Relaxed structures: GeSi5

A uniaxial stress strained GeSi5 along [001]. Positive strain is tensile. Indices refer to the conventional cell of the ordered crystal (C2/m). On the hexagonal axes of the simpler crystal in which Si and Ge aren't told apart, [001] is of the type <0001>. The atoms and the rest of the lattice relaxed, so that the only stress is the imposed one.

GeSi5 (C2/m), relaxed in PBEsol (GPAW):
{"group": "C2/m", "cell": {"a": 6.678, "b": 11.571, "c": 6.374, "beta": 90.02}, "sites": [["Ge", "4i", 0.1722, 0.5, 0.5653], ["Si", "4i", 0.168, 0.5, 0.944], ["Si", "8j", 0.164, 0.1695, 0.5644], ["Si", "8j", 0.1659, 0.1674, 0.936]]}

GeSi5 (C2/m), -0.5% uniaxial strain along [001], relaxed in PBEsol (GPAW):
{"group": "C2/m", "cell": {"a": 6.683, "b": 11.58, "c": 6.342, "beta": 90.02}, "sites": [["Ge", "4i", 0.1722, 0.5, 0.5649], ["Si", "4i", 0.168, 0.5, 0.9444], ["Si", "8j", 0.164, 0.1695, 0.5641], ["Si", "8j", 0.166, 0.1674, 0.9364]]}

GeSi5 (C2/m), -1% uniaxial strain along [001], relaxed in PBEsol (GPAW):
{"group": "C2/m", "cell": {"a": 6.689, "b": 11.589, "c": 6.311, "beta": 90.02}, "sites": [["Ge", "4i", 0.1722, 0.5, 0.5645], ["Si", "4i", 0.168, 0.5, 0.9449], ["Si", "8j", 0.164, 0.1694, 0.5637], ["Si", "8j", 0.166, 0.1674, 0.9368]]}

GeSi5 (C2/m), -1.5% uniaxial strain along [001], relaxed in PBEsol (GPAW):
{"group": "C2/m", "cell": {"a": 6.694, "b": 11.599, "c": 6.279, "beta": 90.02}, "sites": [["Ge", "4i", 0.1721, 0.5, 0.5641], ["Si", "4i", 0.168, 0.5, 0.9453], ["Si", "8j", 0.164, 0.1694, 0.5633], ["Si", "8j", 0.166, 0.1674, 0.9373]]}

GeSi5 (C2/m), -1.5% uniaxial strain along [001], other dimensions held, relaxed in PBEsol (GPAW):
{"group": "C2/m", "cell": {"a": 6.678, "b": 11.571, "c": 6.279, "beta": 90.02}, "sites": [["Ge", "4i", 0.1721, 0.5, 0.5643], ["Si", "4i", 0.168, 0.5, 0.9451], ["Si", "8j", 0.164, 0.1694, 0.5635], ["Si", "8j", 0.166, 0.1674, 0.9371]]}
